Computed properties of ScTaTi4 (F-43m)

This crystal was built from ScTaV4 (F-43m; itself made from HfW2 by substitution) by replacing V by Ti.

How was it computed?
PBE: plane-wave DFT (GPAW), gave the structure
PET-OMat-S: machine-learned potential, relaxed for itself

Computing times, on virtual CPUs of a shared server
Method | k-points | One run
PBE (GPAW) | 9×9×9 | 2.7 min on 6 CPUs
PET-OMat-S | n/a | under 1 s on 1 CPU
One run is the wall time to compute the 6-atom cell from scratch, at fixed geometry with those k-points, plus any analysis of its bands, orbitals and charges, which differs between methods.

A machine-learned potential finds that this structure, once disturbed, distorts and gains at least 184 meV per atom. The density of states is a broadened average over interpolated bands, and can be 20% or more from the value at the Fermi level itself. The spins were started parallel, and another order may lie lower.

Where are the atoms?
The crystal is cubic (F-43m). Its primitive cell in extended XYZ format, in Å:
6
Lattice="0 3.8409 3.8409 3.8409 0 3.8409 3.8409 3.8409 0" pbc="T T T"
Sc 0 0 0
Ti 4.787 2.895 4.787
Ti 4.787 4.787 2.895
Ti 2.895 4.787 4.787
Ti 2.895 2.895 2.895
Ta 5.761 5.761 5.761

What is known of its stability?
At 0 K, PET-OMat-S finds it unstable, with imaginary vibration at the zone centre (down to 109i cm⁻¹). In PBE it is unstable against its elements.

What does the calculation predict?
Formation energy (eV/atom): PBE gives 0.260, PET-OMat-S gives 0.256
Spin moment per atom (μB): PBE gives 1.05
Volume per atom (Å³): PBE gives 18.89, PET-OMat-S gives 18.69
Density of states at E_F (states/eV per atom): PBE gives 1.65

It has no band gap in PBE.